Computed properties of Ca7Be (P-6m2)

Ca7Be was modelled from Be (P63/mmc) by replacing 87.5% of the Be by Ca in an ordered pattern.

Structure relaxed by r2SCAN in the program VASP. Also run on that structure: LDA (ABINIT). Relaxed separately: PBEsol (VASP) and the machine-learned potential PET-OMAD-S.

Computing times, on virtual CPUs of a shared Intel Xeon server
Method | k-points | One run
r2SCAN (VASP) | 7×6×6 | not given
PBEsol (VASP) | 7×6×6 | not given
LDA (ABINIT) | 7×6×6 | 6.4 min on 16 CPUs
mBEEF (VASP) | 7×6×6 | not given
PET-OMAD-S | n/a | under 1 s on 1 CPU
One run is the wall time to compute the 8-atom cell from scratch, at fixed geometry with those k-points, plus any analysis of its bands, orbitals and charges, which differs between methods.

A machine-learned potential finds that this structure, once disturbed, distorts and gains at least 88 meV per atom. The density of states is a broadened average over interpolated bands, and can be 20% or more from the value at the Fermi level itself.

The crystal is hexagonal (P-6m2). Its primitive cell in extended XYZ format, in Å:
8
Lattice="0 0 -6.0599 -3.8017 -6.5847 0 -7.6034 0 0" pbc="T T T"
Ca -3.802 -4.299 -4.545
Ca -7.603 -4.39 -4.545
Ca -1.98 -1.143 -4.545
Ca -5.624 -1.143 -4.545
Ca -9.499 -5.484 -1.515
Ca -5.708 -5.484 -1.515
Ca -7.603 -2.201 -1.515
Be -3.802 -2.195 -1.515

At 0 K, PBEsol finds it unstable, with imaginary vibration at the zone centre (down to 69i cm⁻¹). In r2SCAN it is unstable against its elements.

Method | Formation energy (eV/atom) | Volume per atom (Å³) | Density of states within 0.4 eV of E_F (states/eV per atom)
r2SCAN | 0.273 | 37.92 | 1.12
PBEsol | 0.253 | 35.45 | 1.20
PET-OMAD-S | n/a | 35.29 | n/a
LDA | n/a | n/a | 1.26

It has no band gap in r2SCAN, and the states at the Fermi level are mainly Ca d.